Crystal record: W3VCrN5 (R3m)

This crystal was modelled from Nb3VCrN5 (R3m; itself made from NbN by substitution) by replacing Nb by W.

r2SCAN: meta-GGA DFT (our DFT code), gave the structure
HSE06: hybrid DFT (our DFT code), relaxed for itself

Computing times, on virtual CPUs of a shared AMD EPYC server
Method | k-points | One run
r2SCAN (our DFT code) | 11×11×11 | 2.5 min on 2 CPUs
r2SCAN (VASP) | 11×11×11 | not given
MS0 (VASP) | 11×11×11 | not given
r2SCAN (our DFT code, second run) | 11×11×11 | 2.5 min on 1 CPU
HSE06 (our DFT code) | 10×10×10 | 1.7 min on 16 CPUs
PBEsol+DMFT (w2dynamics) | 14×14×14 | not given
One run is the wall time to compute the 10-atom cell from scratch, at fixed geometry with those k-points, plus any analysis of its bands, orbitals and charges, which differs between methods. DMFT's k-points and times are for primitive cells, which can have fewer atoms, and one run covers its bands and all the iterations of its loop.

A machine-learned potential finds that this structure, once disturbed, distorts and gains at least 118 meV per atom. r2SCAN tends to overstate a metal's moments. HSE06 tends to make a metal's bands too wide and its moments too large, so a GGA is often nearer to measurement. The density of states is a broadened average over interpolated bands, and can be 20% or more from the value at the Fermi level itself. Bulk W3VCrN5 was computed with parallel spins. At its relaxed geometry under PBEsol, the lower of two antiparallel starts ends about 135 meV per magnetic atom lower, so the moment, gap and stability given are not the ground state's. That test may not hold for r2SCAN, which finds much larger moments.

The crystal is trigonal, R3m (No. 160, hexagonal axes), with a = 2.869 Å, c = 40.728 Å. Its sites are N 3a (0, 0, 0.9986), 3a (0, 0, 0.4022), 3a (0, 0, 0.7956), 3a (0, 0, 0.2001), 3a (0, 0, 0.6037); V 3a (0, 0, 0.3013); Cr 3a (0, 0, 0.0986); W 3a (0, 0, 0.7000), 3a (0, 0, 0.4970), 3a (0, 0, 0.9029).

Property | Method and value
Formation energy (eV/atom) | r2SCAN gives −0.363, HSE06 gives −0.292
Spin moment per atom (μB) | r2SCAN gives 0.48, HSE06 gives 0.48
Volume per atom (Å³) | r2SCAN gives 9.68, HSE06 gives 9.58
Density of states at E_F (states/eV per atom) | r2SCAN gives 0.51, HSE06 gives 0.28

It has no band gap in r2SCAN, and the states at the Fermi level are mainly W d and V d. It has none in HSE06 either. PBEsol in our DFT code disagrees on the spin moment per atom, giving 0.29 μB. The hybrid HISS in our DFT code has no result, as its electronic state failed the program's own checks. Dynamical mean-field theory (PBEsol+DMFT in w2dynamics; U = 5.7 eV and J = 0.7 eV on Cr d; U = 5.8 eV and J = 0.64 eV on V d; a static U of 6 eV on N p) describes the paramagnet at 600 K. Such results depend on U and J, and some true Mott insulators stay metals. The paramagnet is a metal whose carriers scatter off the localised d electrons of Cr, so no mass enhancement is given. It has unscreened d moments of up to 2.7 μB.

At 0 K, the machine-learned potential PET-OMat-S finds a vibration that is very soft or unstable.